Relaxed structures: NaLiTiF6

In NaLiTiF6, every Ti atom was replaced by V, Zr, Sn or Hf. Each began in the structure of NaLiTiF6, and the atoms and the lattice relaxed within its symmetry.

NaLiTiF6 (P312), relaxed in r2SCAN (VASP):
{"group": "P312", "cell": {"a": 5.077, "c": 4.541}, "sites": [["F", "6l", 0.3142, 0.0247, 0.2598], ["Li", "1e", "2/3", "1/3", 0], ["Na", "1c", "1/3", "2/3", 0], ["Ti", "1b", 0, 0, 0.5]]}

NaLiTiF6 (P312), relaxed in WC (GPAW):
{"group": "P312", "cell": {"a": 5.16, "c": 4.563}, "sites": [["F", "6l", 0.309, 0.0239, 0.2617], ["Li", "1e", "2/3", "1/3", 0], ["Na", "1c", "1/3", "2/3", 0], ["Ti", "1b", 0, 0, 0.5]]}

NaLiTiF6 (P312), relaxed in OFR2 (VASP):
{"group": "P312", "cell": {"a": 5.089, "c": 4.526}, "sites": [["F", "6l", 0.3136, 0.0255, 0.26], ["Li", "1e", "2/3", "1/3", 0], ["Na", "1c", "1/3", "2/3", 0], ["Ti", "1b", 0, 0, 0.5]]}

NaLiTiF6 (P312), relaxed in LDA (SIESTA):
{"group": "P312", "cell": {"a": 5.007, "c": 4.434}, "sites": [["F", "6l", 0.3175, 0.0273, 0.2581], ["Li", "1e", "2/3", "1/3", 0], ["Na", "1c", "1/3", "2/3", 0], ["Ti", "1b", 0, 0, 0.5]]}

NaLiVF6 (P312), spin-polarized, relaxed in PBEsol (VASP):
{"group": "P312", "cell": {"a": 5.111, "c": 4.512}, "sites": [["F", "6l", 0.3067, 0.0221, 0.2623], ["Li", "1e", "2/3", "1/3", 0], ["Na", "1c", "1/3", "2/3", 0], ["V", "1b", 0, 0, 0.5]]}

NaLiVF6 (P312), spin-polarized, relaxed in OFR2 (VASP):
{"group": "P312", "cell": {"a": 5.074, "c": 4.476}, "sites": [["F", "6l", 0.3097, 0.023, 0.2616], ["Li", "1e", "2/3", "1/3", 0], ["Na", "1c", "1/3", "2/3", 0], ["V", "1b", 0, 0, 0.5]]}

NaLiVF6 (P312), spin-polarized, relaxed in LDA (SIESTA):
{"group": "P312", "cell": {"a": 4.992, "c": 4.381}, "sites": [["F", "6l", 0.3132, 0.0245, 0.2597], ["Li", "1e", "2/3", "1/3", 0], ["Na", "1c", "1/3", "2/3", 0], ["V", "1b", 0, 0, 0.5]]}

NaLiZrF6 (P312), relaxed in PBEsol (VASP):
{"group": "P312", "cell": {"a": 5.227, "c": 4.742}, "sites": [["F", "6l", 0.3266, 0.0273, 0.2511], ["Li", "1e", "2/3", "1/3", 0], ["Na", "1c", "1/3", "2/3", 0], ["Zr", "1b", 0, 0, 0.5]]}

NaLiZrF6 (P312), relaxed in OFR2 (VASP):
{"group": "P312", "cell": {"a": 5.186, "c": 4.723}, "sites": [["F", "6l", 0.3293, 0.0275, 0.2503], ["Li", "1e", "2/3", "1/3", 0], ["Na", "1c", "1/3", "2/3", 0], ["Zr", "1b", 0, 0, 0.5]]}

NaLiZrF6 (P312), relaxed in LDA (SIESTA):
{"group": "P312", "cell": {"a": 5.107, "c": 4.633}, "sites": [["F", "6l", 0.3337, 0.029, 0.2483], ["Li", "1e", "2/3", "1/3", 0], ["Na", "1c", "1/3", "2/3", 0], ["Zr", "1b", 0, 0, 0.5]]}

NaLiSnF6 (P312), relaxed in r2SCAN (VASP):
{"group": "P312", "cell": {"a": 5.154, "c": 4.667}, "sites": [["F", "6l", 0.325, 0.023, 0.2532], ["Li", "1e", "2/3", "1/3", 0], ["Na", "1c", "1/3", "2/3", 0], ["Sn", "1b", 0, 0, 0.5]]}

NaLiSnF6 (P312), relaxed in PBEsol (VASP):
{"group": "P312", "cell": {"a": 5.218, "c": 4.679}, "sites": [["F", "6l", 0.3228, 0.0234, 0.2538], ["Li", "1e", "2/3", "1/3", 0], ["Na", "1c", "1/3", "2/3", 0], ["Sn", "1b", 0, 0, 0.5]]}

NaLiSnF6 (P312), relaxed in OFR2 (VASP):
{"group": "P312", "cell": {"a": 5.171, "c": 4.662}, "sites": [["F", "6l", 0.3252, 0.0237, 0.2532], ["Li", "1e", "2/3", "1/3", 0], ["Na", "1c", "1/3", "2/3", 0], ["Sn", "1b", 0, 0, 0.5]]}

NaLiSnF6 (P312), relaxed in LDA (SIESTA):
{"group": "P312", "cell": {"a": 5.105, "c": 4.55}, "sites": [["F", "6l", 0.3323, 0.0257, 0.2504], ["Li", "1e", "2/3", "1/3", 0], ["Na", "1c", "1/3", "2/3", 0], ["Sn", "1b", 0, 0, 0.5]]}

NaLiHfF6 (P312), relaxed in r2SCAN (VASP):
{"group": "P312", "cell": {"a": 5.155, "c": 4.707}, "sites": [["F", "6l", 0.327, 0.0259, 0.2519], ["Hf", "1b", 0, 0, 0.5], ["Li", "1e", "2/3", "1/3", 0], ["Na", "1c", "1/3", "2/3", 0]]}

NaLiHfF6 (P312), relaxed in PBEsol (VASP):
{"group": "P312", "cell": {"a": 5.211, "c": 4.714}, "sites": [["F", "6l", 0.3242, 0.0265, 0.2528], ["Hf", "1b", 0, 0, 0.5], ["Li", "1e", "2/3", "1/3", 0], ["Na", "1c", "1/3", "2/3", 0]]}

NaLiHfF6 (P312), relaxed in WC (GPAW):
{"group": "P312", "cell": {"a": 5.26, "c": 4.74}, "sites": [["F", "6l", 0.323, 0.0251, 0.2528], ["Hf", "1b", 0, 0, 0.5], ["Li", "1e", "2/3", "1/3", 0], ["Na", "1c", "1/3", "2/3", 0]]}

NaLiHfF6 (P312), relaxed in OFR2 (VASP):
{"group": "P312", "cell": {"a": 5.167, "c": 4.693}, "sites": [["F", "6l", 0.3267, 0.0267, 0.252], ["Hf", "1b", 0, 0, 0.5], ["Li", "1e", "2/3", "1/3", 0], ["Na", "1c", "1/3", "2/3", 0]]}

NaLiHfF6 (P312), relaxed in LDA (SIESTA):
{"group": "P312", "cell": {"a": 5.092, "c": 4.603}, "sites": [["F", "6l", 0.3312, 0.0284, 0.2498], ["Hf", "1b", 0, 0, 0.5], ["Li", "1e", "2/3", "1/3", 0], ["Na", "1c", "1/3", "2/3", 0]]}

NaLiZrF6 (P312), held on the lattice of NaLiTiF6, relaxed in r2SCAN (VASP):
{"group": "P312", "cell": {"a": 5.077, "c": 4.541}, "sites": [["F", "6l", 0.3379, 0.0278, 0.2475], ["Li", "1e", "2/3", "1/3", 0], ["Na", "1c", "1/3", "2/3", 0], ["Zr", "1b", 0, 0, 0.5]]}

NaLiZrF6 (P312), held on the lattice of NaLiTiF6, relaxed in PBEsol (VASP):
{"group": "P312", "cell": {"a": 5.128, "c": 4.552}, "sites": [["F", "6l", 0.3346, 0.0286, 0.2485], ["Li", "1e", "2/3", "1/3", 0], ["Na", "1c", "1/3", "2/3", 0], ["Zr", "1b", 0, 0, 0.5]]}

NaLiZrF6 (P312), held on the lattice of NaLiTiF6, relaxed in OFR2 (VASP):
{"group": "P312", "cell": {"a": 5.089, "c": 4.526}, "sites": [["F", "6l", 0.3376, 0.0291, 0.2478], ["Li", "1e", "2/3", "1/3", 0], ["Na", "1c", "1/3", "2/3", 0], ["Zr", "1b", 0, 0, 0.5]]}

NaLiZrF6 (P312), held on the lattice of NaLiTiF6, relaxed in LDA (SIESTA):
{"group": "P312", "cell": {"a": 5.007, "c": 4.434}, "sites": [["F", "6l", 0.3423, 0.0301, 0.2467], ["Li", "1e", "2/3", "1/3", 0], ["Na", "1c", "1/3", "2/3", 0], ["Zr", "1b", 0, 0, 0.5]]}
